Relaxed structures: ScInAl2N4

In strained ScInAl2N4, one In atom in 4 was replaced by Si, Sn or Pb. All runs used one cell of 32 atoms, in which the atoms and the lattice normal to the strained plane relaxed.

ScInAl2N4 (I-4), under -1% of biaxial strain in the (001) plane, relaxed in PBEsol (VASP):
{"group": "I-4", "cell": {"a": 4.64, "c": 9.198}, "sites": [["Al", "2a", 0, 0, 0], ["Al", "2c", 0, 0.5, 0.25], ["In", "2b", 0, 0, 0.5], ["N", "8g", 0.2091, 0.2427, 0.1283], ["Sc", "2d", 0, 0.5, 0.75]]}

Si substituting for In in ScInAl2N4 (I-4), under -1% of biaxial strain in the (001) plane, 1 in 4, relaxed in PBEsol (VASP):
{"group": "I-4", "cell": {"a": 6.562, "c": 18.039}, "sites": [["Al", "4e", 0, 0, 0.2457], ["Al", "4f", 0, 0.5, 0.0014], ["Al", "8g", 0.242, 0.2479, 0.3773], ["In", "2a", 0, 0, 0], ["In", "2c", 0, 0.5, 0.25], ["In", "2d", 0, 0.5, 0.75], ["N", "8g", 0.0155, 0.7248, 0.0641], ["N", "8g", 0.0161, 0.2219, 0.3126], ["N", "8g", 0.0176, 0.2317, 0.8189], ["N", "8g", 0.0185, 0.7649, 0.5534], ["Sc", "8g", 0.2443, 0.7543, 0.3772], ["Si", "2b", 0, 0, 0.5]]}

Sn substituting for In in ScInAl2N4 (I-4), under -1% of biaxial strain in the (001) plane, 1 in 4, relaxed in PBEsol (VASP):
{"group": "I-4", "cell": {"a": 6.562, "c": 18.482}, "sites": [["Al", "4e", 0, 0, 0.2503], ["Al", "4f", 0, 0.5, 0.0015], ["Al", "8g", 0.2485, 0.7493, 0.1254], ["In", "2a", 0, 0, 0], ["In", "2c", 0, 0.5, 0.25], ["In", "2d", 0, 0.5, 0.75], ["N", "8g", 0.016, 0.2254, 0.3143], ["N", "8g", 0.0163, 0.726, 0.0645], ["N", "8g", 0.0172, 0.7271, 0.5629], ["N", "8g", 0.0179, 0.2254, 0.8139], ["Sc", "8g", 0.2483, 0.7511, 0.8744], ["Sn", "2b", 0, 0, 0.5]]}

Pb substituting for In in ScInAl2N4 (I-4), under -1% of biaxial strain in the (001) plane, 1 in 4, spin-polarized, relaxed in PBEsol (VASP):
{"group": "I-4", "cell": {"a": 6.562, "c": 18.604}, "sites": [["Al", "4e", 0, 0, 0.2521], ["Al", "4f", 0, 0.5, 0.0003], ["Al", "8g", 0.2471, 0.752, 0.1264], ["In", "2a", 0, 0, 0], ["In", "2c", 0, 0.5, 0.25], ["In", "2d", 0, 0.5, 0.75], ["N", "8g", 0.0157, 0.2274, 0.315], ["N", "8g", 0.0168, 0.7261, 0.064], ["N", "8g", 0.0174, 0.7113, 0.5683], ["N", "8g", 0.0177, 0.2228, 0.812], ["Pb", "2b", 0, 0, 0.5], ["Sc", "8g", 0.2458, 0.752, 0.8738]]}
